Relaxed structures: Cs2O

One point defect at a time was put into Cs2O: O vacancy; Cs vacancy. The perfect cell has 36 atoms. Its lattice was held, and the atoms relaxed.

Cs2O (R-3m), relaxed in PBE (VASP):
{"group": "R-3m", "cell": {"a": 4.264, "c": 22.424}, "sites": [["Cs", "6c", 0, 0, 0.2656], ["O", "3a", 0, 0, 0]]}

A neutral Cs vacancy in Cs2O (R-3m), 36-atom cell, spin-polarized, relaxed in PBE (VASP):
35
Lattice="-2.1318 8.6157 7.4747 8.5274 2.4616 -7.4747 -4.2637 9.8465 -7.4747" pbc="T T T"
Cs 2.224 8.651 -8.938
Cs 0.073 12.384 -8.917
Cs 2.102 15.9 -8.917
O 6.421 6.101 -7.557
O 0.019 9.855 -7.473
O 4.272 9.546 -7.257
O 1.837 13.709 -7.169
Cs 6.465 3.652 -6.033
Cs 0.032 7.367 -5.981
Cs -2.127 11.089 -5.998
Cs 2.209 11.133 -6.029
Cs 4.254 14.675 -6.029
Cs 2.124 18.452 -5.998
Cs 4.301 7.207 -5.865
Cs -0.21 14.891 -5.829
Cs 0.026 2.457 -1.597
Cs 2.111 6.166 -1.558
Cs 4.281 9.827 -1.597
Cs 2.134 13.538 -1.572
Cs -2.21 6.177 -1.526
Cs -0.059 9.903 -1.526
Cs -2.116 13.442 -1.463
Cs -4.212 17.202 -1.541
O -0.027 7.401 -0.086
O 2.19 11.082 -0.083
O 2.059 3.711 -0.034
O 4.211 7.439 -0.034
O -4.262 14.749 0.001
O 0.017 14.76 -0.015
O -1.868 11.22 0.217
Cs -2.254 8.687 1.359
Cs -0.071 4.947 1.456
Cs 2.076 8.666 1.456
Cs 0.173 12.365 1.61
O -2.082 8.587 7.404
